Ag2CuSn (Pmm2)

The starting structure is that of Ag3Sn (Pmmn), with 1/3 of the Ag replaced by Cu in one ordered arrangement.

How was it computed?
PBEsol: plane-wave DFT (VASP), gave the structure
PET-OMAD-S: machine-learned potential, relaxed for itself

Computing times, on virtual CPUs of a shared server
Method | k-points | One run
PBEsol (VASP) | 8×6×8 | 4 min on 2 CPUs
PET-OMAD-S | n/a | under 1 s on 1 CPU
One run is the wall time to compute the 8-atom cell from scratch, at fixed geometry with those k-points, plus any analysis of its bands, orbitals and charges, which differs between methods.

The density of states is a broadened average over interpolated bands, and can be 20% or more from the value at the Fermi level itself. The k-mesh alone can make changes of about 3% in the density of states, so its trend here is hardly resolved.

What does the calculation predict?
Formation energy (eV/atom): PBEsol gives 0.012, PET-OMAD-S gives 0.014
Volume per atom (Å³): PBEsol gives 16.81, PET-OMAD-S gives 16.75
Bulk modulus (GPa): PET-OMAD-S gives 102
Density of states at E_F (states/eV per atom): PBEsol gives 0.26

It has no band gap in PBEsol.

What is known of its stability?
At 0 K, PET-OMAD-S finds a vibration that is very soft or unstable.

Where are the atoms?
The crystal is orthorhombic (Pmm2). Its primitive cell in extended XYZ format, in Å:
8
Lattice="0 4.6165 0 0 0 5.8495 4.9814 0 0" pbc="T T T"
Cu 0.827 2.308 1.448
Cu 0.827 2.308 4.401
Ag 3.369 2.308 0
Ag 1.601 0 2.925
Ag 4.185 0 1.471
Ag 4.185 0 4.378
Sn 1.597 0 0
Sn 3.334 2.308 2.925